Relaxed structures: Ta3VO10

In Ta3VO10, every O atom was replaced by S or Se. Each began in the structure of Ta3VO10, and the atoms and the lattice relaxed within its symmetry.

Ta3VO10 (Amm2), relaxed in AM05 (VASP):
{"group": "Amm2", "cell": {"a": 7.029, "b": 7.051, "c": 9.302}, "sites": [["O", "2a", 0, 0, 0.006], ["O", "2b", 0.5, 0, 0.4863], ["O", "4c", 0.2172, 0, 0.6858], ["O", "4c", 0.286, 0, 0.2056], ["O", "4d", 0, 0.2215, 0.3155], ["O", "4e", 0.5, 0.2258, 0.7973], ["Ta", "2a", 0, 0, 0.2082], ["Ta", "2a", 0, 0, 0.7987], ["Ta", "2b", 0.5, 0, 0.6943], ["V", "2b", 0.5, 0, 0.2981]]}

Ta3VO10 (Amm2), relaxed in PBE+U (SIESTA):
{"group": "Amm2", "cell": {"a": 7.056, "b": 7.077, "c": 9.324}, "sites": [["O", "2a", 0, 0, 0.0062], ["O", "2b", 0.5, 0, 0.4871], ["O", "4c", 0.2159, 0, 0.6836], ["O", "4c", 0.2872, 0, 0.2015], ["O", "4d", 0, 0.2203, 0.3178], ["O", "4e", 0.5, 0.2237, 0.8007], ["Ta", "2a", 0, 0, 0.2088], ["Ta", "2a", 0, 0, 0.7981], ["Ta", "2b", 0.5, 0, 0.6953], ["V", "2b", 0.5, 0, 0.2972]]}

Ta3VS10 (Amm2), unstable to distortion according to a learned potential, relaxed in PBEsol (Quantum ESPRESSO):
{"group": "Amm2", "cell": {"a": 8.216, "b": 8.238, "c": 11.203}, "sites": [["S", "2a", 0, 0, 0.0031], ["S", "2b", 0.5, 0, 0.4919], ["S", "4c", 0.2085, 0, 0.6543], ["S", "4c", 0.2946, 0, 0.1806], ["S", "4d", 0, 0.2145, 0.3378], ["S", "4e", 0.5, 0.2118, 0.8313], ["Ta", "2a", 0, 0, 0.2085], ["Ta", "2a", 0, 0, 0.7862], ["Ta", "2b", 0.5, 0, 0.7049], ["V", "2b", 0.5, 0, 0.2973]]}

Ta3VS10 (Amm2), unstable to distortion according to a learned potential, relaxed in AM05 (VASP):
{"group": "Amm2", "cell": {"a": 8.267, "b": 8.3, "c": 11.258}, "sites": [["S", "2a", 0, 0, 0.0027], ["S", "2b", 0.5, 0, 0.4923], ["S", "4c", 0.2086, 0, 0.6569], ["S", "4c", 0.2943, 0, 0.1835], ["S", "4d", 0, 0.2146, 0.3341], ["S", "4e", 0.5, 0.211, 0.8295], ["Ta", "2a", 0, 0, 0.2071], ["Ta", "2a", 0, 0, 0.7867], ["Ta", "2b", 0.5, 0, 0.7048], ["V", "2b", 0.5, 0, 0.2986]]}

Ta3VS10 (Amm2), unstable to distortion according to a learned potential, relaxed in PBE+U (SIESTA):
{"group": "Amm2", "cell": {"a": 8.324, "b": 8.366, "c": 11.338}, "sites": [["S", "2a", 0, 0, 0.0043], ["S", "2b", 0.5, 0, 0.493], ["S", "4c", 0.2061, 0, 0.6586], ["S", "4c", 0.2954, 0, 0.1765], ["S", "4d", 0, 0.212, 0.3368], ["S", "4e", 0.5, 0.2087, 0.8303], ["Ta", "2a", 0, 0, 0.2095], ["Ta", "2a", 0, 0, 0.7891], ["Ta", "2b", 0.5, 0, 0.7043], ["V", "2b", 0.5, 0, 0.2955]]}

Ta3VSe10 (Amm2), unstable to distortion according to a learned potential, relaxed in PBEsol (Quantum ESPRESSO):
{"group": "Amm2", "cell": {"a": 8.592, "b": 8.616, "c": 11.786}, "sites": [["Se", "2a", 0, 0, 0.0033], ["Se", "2b", 0.5, 0, 0.4924], ["Se", "4c", 0.2072, 0, 0.6523], ["Se", "4c", 0.2945, 0, 0.1755], ["Se", "4d", 0, 0.2129, 0.3418], ["Se", "4e", 0.5, 0.2111, 0.834], ["Ta", "2a", 0, 0, 0.2096], ["Ta", "2a", 0, 0, 0.7873], ["Ta", "2b", 0.5, 0, 0.7045], ["V", "2b", 0.5, 0, 0.2958]]}

Ta3VSe10 (Amm2), unstable to distortion according to a learned potential, relaxed in AM05 (VASP):
{"group": "Amm2", "cell": {"a": 8.658, "b": 8.689, "c": 11.853}, "sites": [["Se", "2a", 0, 0, 0.0024], ["Se", "2b", 0.5, 0, 0.493], ["Se", "4c", 0.2076, 0, 0.6548], ["Se", "4c", 0.2942, 0, 0.1795], ["Se", "4d", 0, 0.2133, 0.3372], ["Se", "4e", 0.5, 0.2101, 0.8323], ["Ta", "2a", 0, 0, 0.2073], ["Ta", "2a", 0, 0, 0.7873], ["Ta", "2b", 0.5, 0, 0.7046], ["V", "2b", 0.5, 0, 0.2977]]}

Ta3VSe10 (Amm2), unstable to distortion according to a learned potential, relaxed in PBE+U (SIESTA):
{"group": "Amm2", "cell": {"a": 8.783, "b": 8.828, "c": 12.008}, "sites": [["Se", "2a", 0, 0, 0.0042], ["Se", "2b", 0.5, 0, 0.494], ["Se", "4c", 0.2044, 0, 0.6589], ["Se", "4c", 0.2959, 0, 0.1733], ["Se", "4d", 0, 0.2098, 0.3382], ["Se", "4e", 0.5, 0.2079, 0.831], ["Ta", "2a", 0, 0, 0.2093], ["Ta", "2a", 0, 0, 0.7909], ["Ta", "2b", 0.5, 0, 0.7035], ["V", "2b", 0.5, 0, 0.2952]]}
